Computed properties of Hf2TaS3Te3 (Cm)

This crystal was derived from Hf2MoS3Te3 (Cm; itself made from HfSTe by substitution) by replacing Mo by Ta.

Method
The geometry is from rev-vdW-DF2 (VASP, 500 eV cutoff) under symmetry constraints.

Computing times, on virtual CPUs of a shared server
Method | k-points | One run
rev-vdW-DF2 (VASP) | 9×5×9 | 2.4 min on 12 CPUs
One run is the wall time to compute the 9-atom cell from scratch, at fixed geometry with those k-points, plus any analysis of its bands, orbitals and charges, which differs between methods.

The density of states is a broadened average over interpolated bands, and can be 20% or more from the value at the Fermi level itself. The formation energy's elemental references include the S8 molecule.

Structure
The crystal is monoclinic (Cm). Its primitive cell in extended XYZ format, in Å:
9
Lattice="0 3.6601 0 0.0001 0 6.3564 9.5247 -1.8301 0.0004" pbc="T T T"
S 0.974 1.83 4.788
S 4.241 0 4.786
S 7.498 1.83 4.839
Ta 8.451 0 6.238
Te 9.511 1.83 1.746
Te 3.172 1.83 1.713
Te 6.366 0 1.761
Hf 2.073 0 6.127
Hf 5.337 1.83 6.141

Properties
Method | Formation energy (eV/atom) | Volume per atom (Å³) | Density of states at E_F (states/eV per atom)
rev-vdW-DF2 | −1.059 | 24.62 | 0.46

It has no band gap in rev-vdW-DF2, and the states at the Fermi level are mainly Ta d and Hf d. Local-orbital vdW-DF in the program SIESTA disagrees on the volume per atom, giving 27.59 Å³.